Orthorhombic HgBe3STe3 from first principles

This crystal was built from HgZn3STe3 (Amm2; itself made from ZnTe by substitution) by replacing Zn by Be.

Our DFT code relaxed the cell in r2SCAN, with our DFT code's soft PAW datasets, plane waves to 500 eV, Gaussian smearing of 0.1 eV. A copy was also relaxed with the hybrid HSE06 (our DFT code) and PBEsol (our DFT code).

Computing times, on virtual CPUs of a shared AMD EPYC server
Method | k-points | One run
r2SCAN (our DFT code) | 9×6×6 | 1.9 min on 1 CPU
PBEsol (our DFT code) | 9×6×6 | 64 s on 1 CPU
r2SCAN+rVV10 (our DFT code) | 9×6×6 | 58 s on 1 CPU
HSEsol (VASP) | 5×3×3 | not given
HSE06 (our DFT code) | 9×6×6 | 48 s on 8 CPUs
One run is the wall time to compute the 8-atom cell from scratch, at fixed geometry with those k-points, plus any analysis of its bands, orbitals and charges, which differs between methods.

Spin-orbit coupling is left out of the properties listed below, though the crystal holds Hg and Te. The formation energy's elemental references include the S8 molecule.

The crystal is orthorhombic (Amm2). Its primitive cell in JSON:
{"lattice_angstrom": [[4.0353, 0.0, 0.0], [0.0, 4.0261, 5.7492], [0.0, -4.0261, 5.7492]], "species": ["S", "Be", "Be", "Be", "Te", "Te", "Te", "Hg"], "fractional": [[0.0, 0.9001, 0.9001], [0.0, 0.7667, 0.2188], [0.5, 0.2511, 0.2511], [0.0, 0.2188, 0.7667], [0.5, 0.8858, 0.3435], [0.0, 0.3754, 0.3754], [0.5, 0.3435, 0.8858], [0.5, 0.7587, 0.7587]]}

Band gap (eV): r2SCAN gives 1.04, HSE06 gives 1.53, PBEsol gives 0.73
Formation energy (eV/atom): r2SCAN gives −0.463, HSE06 gives −0.487, PBEsol gives −0.368
Volume per atom (Å³): r2SCAN gives 23.35, HSE06 gives 23.10, PBEsol gives 22.70
Harmonic-mean electron mass (m_e): r2SCAN gives 0.148, HSE06 gives 0.162

In r2SCAN the gap is direct; the valence edge is mainly Te p. VdW-DF2 in the program VASP disagrees on the volume per atom, giving 25.42 Å³.

At 0 K, r2SCAN finds no imaginary vibration at the zone centre.